Crystal record: HoSCl (Pmmn)

This crystal was built from HoSI (Pmmn) by replacing I by Cl.

Method
VASP relaxed the cell in rev-vdW-DF2, with PBE PAW potentials (S, Cl, Ho), a 500 eV cutoff, Gaussian smearing of 0.02 eV. That geometry also served for r2SCAN-L (VASP). A copy was also relaxed with the machine-learned potential CHGNet 0.3.0+D3(BJ).

Computing times, on virtual CPUs of a shared AMD EPYC server
Method | k-points | One run
rev-vdW-DF2 (VASP) | 7×5×3 | 7.2 min on 16 CPUs
r2SCAN-L (VASP) | 7×5×3 | 38 min on 2 CPUs
HSE06+D3(BJ) (VASP) | 4×3×2 | 13 min on 16 CPUs
CHGNet 0.3.0+D3(BJ) | n/a | under 1 s on 1 CPU
One run is the wall time to compute the 6-atom cell from scratch, at fixed geometry with those k-points, plus any analysis of its bands, orbitals and charges, which differs between methods.

rev-vdW-DF2: Without U the 4f levels lie too near the Fermi level. r2SCAN-L: Without U the 4f levels lie too near the Fermi level. r2SCAN-L is an orbital-free form of r2SCAN, which takes the density's Laplacian in place of the kinetic energy density. r2SCAN-L typically makes a semiconductor's gap 0.8 eV too narrow. The spins were started parallel, and another order may lie lower.

Structure
Orthorhombic, Pmmn (No. 59, origin choice 1), with a = 4.015 Å, b = 5.327 Å, c = 7.340 Å
S 2b (0, 1/2, 0.095)
Cl 2b (1/2, 0, 0.395)
Ho 2a (0, 0, 0.159)

Ho has 2 Cl at 2.65 and 4 S at 2.71 to 2.74 Å.

Properties
Band gap (eV): r2SCAN-L gives 0.85
Spin moment per atom (μB): rev-vdW-DF2 gives 1.33, r2SCAN-L gives 1.33
Volume per atom (Å³): rev-vdW-DF2 gives 26.17, CHGNet 0.3.0+D3(BJ) gives 25.84
Bulk modulus (GPa): CHGNet 0.3.0+D3(BJ) gives 22
Harmonic-mean hole mass (m_e): r2SCAN-L gives 0.52

Stability
At 0 K, CHGNet 0.3.0+D3(BJ) finds no imaginary vibration in a supercell of 24 atoms.